Crystal record: Zr4Ta4Se3S (I4mm)

This crystal was built from TiTaSe (P4/nmm) by replacing 25% of the Se by S in an ordered pattern, then replacing Ti by Zr.

The geometry is from r2SCAN+D3(BJ) (500 eV cutoff) under symmetry constraints. Values from the hybrid HSE06+D3(BJ) and rVV10 follow a separate relaxation.

Computing times, on virtual CPUs of a shared AMD EPYC server
Method | k-points | One run
r2SCAN+D3(BJ) | 7×7×7 | 2.2 min on 1 CPU
rVV10 | 7×7×7 | 98 s on 1 CPU
r2SCAN | 7×7×7 | 88 s on 2 CPUs
HSEsol | 7×7×7 | 62 s on 16 CPUs
HSE06+D3(BJ) | 7×7×7 | 57 s on 16 CPUs
One run is the wall time to compute the 12-atom cell from scratch, at fixed geometry with those k-points, plus any analysis of its bands, orbitals and charges, which differs between methods.

The formation energy's elemental references include the S8 molecule. HSE06+D3(BJ): In tests on layered crystals, this functional made a layer's own lattice about 1% too small, and put the layers about 3% too close. HSE06+D3(BJ) tends to make a metal's bands too wide and its moments too large, so a GGA is often nearer to measurement. The density of states is a broadened average over interpolated bands, and can be 20% or more from the value at the Fermi level itself.

data_Zr4Ta4Se3S
_symmetry_space_group_name_H-M 'I4mm'
_symmetry_Int_Tables_number 107
_cell_length_a 4.966
_cell_length_b 4.966
_cell_length_c 18.961
_cell_angle_alpha 90
_cell_angle_beta 90
_cell_angle_gamma 90
loop_
_atom_site_label
_atom_site_fract_x
_atom_site_fract_y
_atom_site_fract_z
Zr1 0 0 0.881
Zr2 0 0 0.3811
Zr3 0 0.5 0.1145
S1 0 0 0.0752
Se1 0 0 0.5629
Se2 0 0.5 0.4365
Ta1 0 0 0.2131
Ta2 0 0 0.7121
Ta3 0 0.5 0.2862

Formation energy (eV/atom): r2SCAN+D3(BJ) gives −1.002, HSE06+D3(BJ) gives −1.061, rVV10 gives −0.826
Volume per atom (Å³): r2SCAN+D3(BJ) gives 19.48, HSE06+D3(BJ) gives 18.35, rVV10 gives 20.43
Bulk modulus (GPa): rVV10 gives 80
Density of states within 0.4 eV of E_F (states/eV per atom): r2SCAN+D3(BJ) gives 0.48, HSE06+D3(BJ) gives 0.37, rVV10 gives 0.57
Shear modulus (GPa): rVV10 gives 49

It has no band gap in r2SCAN+D3(BJ), and the states at the Fermi level are mainly Ta d and Zr d. It has none in HSEsol or HSE06+D3(BJ) either.

At 0 K, r2SCAN+D3(BJ) finds no imaginary vibration at the zone centre.